Cubic Sr2AlFeO6 from first principles

This crystal was modelled from BaFeO3 (Pm-3m) by replacing Ba by Sr, then replacing 50% of the Fe by Al in an ordered pattern.

How was it computed?
Structure relaxed by r2SCAN in our DFT code. Relaxed separately: the hybrid HSE06 (our DFT code).

Computing times, on virtual CPUs of a shared AMD EPYC server
Method | k-points | One run
r2SCAN (our DFT code) | 8×8×8 | 38 s on 1 CPU
r2SCAN (VASP) | 8×8×8 | not given
TPSS (VASP) | 8×8×8 | not given
HSE06 (our DFT code) | 8×8×8 | 60 s on 12 CPUs
PBEsol+DMFT (w2dynamics) | 14×14×14 | not given
One run is the wall time to compute the 10-atom cell from scratch, at fixed geometry with those k-points, plus any analysis of its bands, orbitals and charges, which differs between methods. DMFT's k-points and times are for primitive cells, which can have fewer atoms, and one run covers its bands and all the iterations of its loop.

Bulk Sr2AlFeO6 was computed with parallel spins. At its relaxed geometry under PBEsol, the lower of two antiparallel starts ends about 50 meV per magnetic atom lower, so the moment, gap and stability given are not the ground state's.

Where are the atoms?
The crystal is cubic (Fm-3m). Its primitive cell in extended XYZ format, in Å:
10
Lattice="3.7711 0 3.7711 0 3.7711 3.7711 -3.7711 0 3.7711" pbc="T T T"
O 3.745 1.886 5.657
O 0.026 1.886 5.657
O 1.886 3.745 5.657
O 1.886 0.026 5.657
O 1.886 1.886 7.516
O 1.886 1.886 3.797
Al -1.886 1.886 5.657
Fe 1.886 1.886 5.657
Sr 0 0 0
Sr 0 0 3.771

What is known of its stability?
At 0 K, r2SCAN finds no imaginary vibration at the zone centre, though the machine-learned potential PET-OMat-S finds it unstable, with imaginary vibration in a supercell of 80 atoms (down to 138i cm⁻¹).

What does the calculation predict?
Property | Method and value
Band gap (eV) | r2SCAN gives 0.05, HSE06 gives 0.57
Formation energy (eV/atom) | r2SCAN gives −2.611, HSE06 gives −2.333
Spin moment per atom (μB) | r2SCAN gives 0.30, HSE06 gives 0.30
Volume per atom (Å³) | r2SCAN gives 10.73, HSE06 gives 10.66

The r2SCAN gap is so narrow that the bands may be crossed or inverted. The machine-learned potential PET-OMat-S disagrees on the volume per atom, giving 11.59 Å³. RPA@r2SCAN in the program VASP has no result, as it didn't converge within the allowed steps. Dynamical mean-field theory (PBEsol+DMFT in w2dynamics; U = 7.2 eV and J = 0.82 eV on Fe d; a static U of 8 eV on O p) describes the paramagnet at 600 K. Such results depend on U and J, and a gap is typically 0.6 eV off. The paramagnet is an insulator, whose states are 11% Fe d just below the gap and 76% just above. It has a gap of about 1.8 eV and unscreened d moments of up to 2.9 μB.